Relaxed structures: SrPt2Au3

In SrPt2Au3, every Au atom was replaced by Cu, Ag or Cd. Each began in the structure of SrPt2Au3, and the atoms and the lattice relaxed within its symmetry.

SrPt2Au3 (P6/mmm), relaxed in PBEsol (our DFT code):
{"group": "P6/mmm", "cell": {"a": 5.55, "c": 4.442}, "sites": [["Au", "3g", 0, 0.5, 0.5], ["Pt", "2c", "1/3", "2/3", 0], ["Sr", "1a", 0, 0, 0]]}

SrPt2Au3 (P6/mmm), relaxed in BEEF-vdW (VASP):
{"group": "P6/mmm", "cell": {"a": 5.681, "c": 4.589}, "sites": [["Au", "3g", 0, 0.5, 0.5], ["Pt", "2c", "1/3", "2/3", 0], ["Sr", "1a", 0, 0, 0]]}

SrPt2Au3 (P6/mmm), relaxed in r2SCAN+SOC (our DFT code):
{"group": "P6/mmm", "cell": {"a": 5.596, "c": 4.451}, "sites": [["Au", "3g", 0, 0.5, 0.5], ["Pt", "2c", "1/3", "2/3", 0], ["Sr", "1a", 0, 0, 0]]}

SrPt2Au3 (P6/mmm), relaxed in HSE06 (our DFT code):
{"group": "P6/mmm", "cell": {"a": 5.591, "c": 4.506}, "sites": [["Au", "3g", 0, 0.5, 0.5], ["Pt", "2c", "1/3", "2/3", 0], ["Sr", "1a", 0, 0, 0]]}

SrPt2Cu3 (P6/mmm), relaxed in PBEsol (our DFT code):
{"group": "P6/mmm", "cell": {"a": 5.263, "c": 4.137}, "sites": [["Cu", "3g", 0, 0.5, 0.5], ["Pt", "2c", "1/3", "2/3", 0], ["Sr", "1a", 0, 0, 0]]}

SrPt2Cu3 (P6/mmm), relaxed in BEEF-vdW (VASP):
{"group": "P6/mmm", "cell": {"a": 5.399, "c": 4.249}, "sites": [["Cu", "3g", 0, 0.5, 0.5], ["Pt", "2c", "1/3", "2/3", 0], ["Sr", "1a", 0, 0, 0]]}

SrPt2Cu3 (P6/mmm), relaxed in r2SCAN+SOC (our DFT code):
{"group": "P6/mmm", "cell": {"a": 5.316, "c": 4.14}, "sites": [["Cu", "3g", 0, 0.5, 0.5], ["Pt", "2c", "1/3", "2/3", 0], ["Sr", "1a", 0, 0, 0]]}

SrPt2Cu3 (P6/mmm), relaxed in HSE06 (our DFT code):
{"group": "P6/mmm", "cell": {"a": 5.339, "c": 4.191}, "sites": [["Cu", "3g", 0, 0.5, 0.5], ["Pt", "2c", "1/3", "2/3", 0], ["Sr", "1a", 0, 0, 0]]}

SrPt2Ag3 (P6/mmm), unstable to distortion according to a learned potential, relaxed in PBEsol (our DFT code):
{"group": "P6/mmm", "cell": {"a": 5.494, "c": 4.498}, "sites": [["Ag", "3g", 0, 0.5, 0.5], ["Pt", "2c", "1/3", "2/3", 0], ["Sr", "1a", 0, 0, 0]]}

SrPt2Ag3 (P6/mmm), unstable to distortion according to a learned potential, relaxed in BEEF-vdW (VASP):
{"group": "P6/mmm", "cell": {"a": 5.646, "c": 4.652}, "sites": [["Ag", "3g", 0, 0.5, 0.5], ["Pt", "2c", "1/3", "2/3", 0], ["Sr", "1a", 0, 0, 0]]}

SrPt2Ag3 (P6/mmm), unstable to distortion according to a learned potential, relaxed in r2SCAN+SOC (our DFT code):
{"group": "P6/mmm", "cell": {"a": 5.548, "c": 4.534}, "sites": [["Ag", "3g", 0, 0.5, 0.5], ["Pt", "2c", "1/3", "2/3", 0], ["Sr", "1a", 0, 0, 0]]}

SrPt2Ag3 (P6/mmm), unstable to distortion according to a learned potential, relaxed in HSE06 (our DFT code):
{"group": "P6/mmm", "cell": {"a": 5.578, "c": 4.551}, "sites": [["Ag", "3g", 0, 0.5, 0.5], ["Pt", "2c", "1/3", "2/3", 0], ["Sr", "1a", 0, 0, 0]]}

SrPt2Cd3 (P6/mmm), relaxed in BEEF-vdW (VASP):
{"group": "P6/mmm", "cell": {"a": 5.978, "c": 4.542}, "sites": [["Cd", "3g", 0, 0.5, 0.5], ["Pt", "2c", "1/3", "2/3", 0], ["Sr", "1a", 0, 0, 0]]}

SrPt2Cd3 (P6/mmm), relaxed in r2SCAN+SOC (our DFT code):
{"group": "P6/mmm", "cell": {"a": 5.87, "c": 4.416}, "sites": [["Cd", "3g", 0, 0.5, 0.5], ["Pt", "2c", "1/3", "2/3", 0], ["Sr", "1a", 0, 0, 0]]}

SrPt2Cd3 (P6/mmm), relaxed in HSE06 (our DFT code):
{"group": "P6/mmm", "cell": {"a": 5.919, "c": 4.407}, "sites": [["Cd", "3g", 0, 0.5, 0.5], ["Pt", "2c", "1/3", "2/3", 0], ["Sr", "1a", 0, 0, 0]]}

SrPt2Cu3 (P6/mmm), held on the lattice of SrPt2Au3, relaxed in r2SCAN (our DFT code):
{"group": "P6/mmm", "cell": {"a": 5.602, "c": 4.47}, "sites": [["Cu", "3g", 0, 0.5, 0.5], ["Pt", "2c", "1/3", "2/3", 0], ["Sr", "1a", 0, 0, 0]]}

SrPt2Cu3 (P6/mmm), held on the lattice of SrPt2Au3, relaxed in PBEsol (our DFT code):
{"group": "P6/mmm", "cell": {"a": 5.55, "c": 4.442}, "sites": [["Cu", "3g", 0, 0.5, 0.5], ["Pt", "2c", "1/3", "2/3", 0], ["Sr", "1a", 0, 0, 0]]}

SrPt2Cu3 (P6/mmm), held on the lattice of SrPt2Au3, relaxed in BEEF-vdW (VASP):
{"group": "P6/mmm", "cell": {"a": 5.681, "c": 4.589}, "sites": [["Cu", "3g", 0, 0.5, 0.5], ["Pt", "2c", "1/3", "2/3", 0], ["Sr", "1a", 0, 0, 0]]}

SrPt2Cu3 (P6/mmm), held on the lattice of SrPt2Au3, relaxed in r2SCAN+SOC (our DFT code):
{"group": "P6/mmm", "cell": {"a": 5.596, "c": 4.451}, "sites": [["Cu", "3g", 0, 0.5, 0.5], ["Pt", "2c", "1/3", "2/3", 0], ["Sr", "1a", 0, 0, 0]]}

SrPt2Cu3 (P6/mmm), held on the lattice of SrPt2Au3, relaxed in HSE06 (our DFT code):
{"group": "P6/mmm", "cell": {"a": 5.59, "c": 4.507}, "sites": [["Cu", "3g", 0, 0.5, 0.5], ["Pt", "2c", "1/3", "2/3", 0], ["Sr", "1a", 0, 0, 0]]}
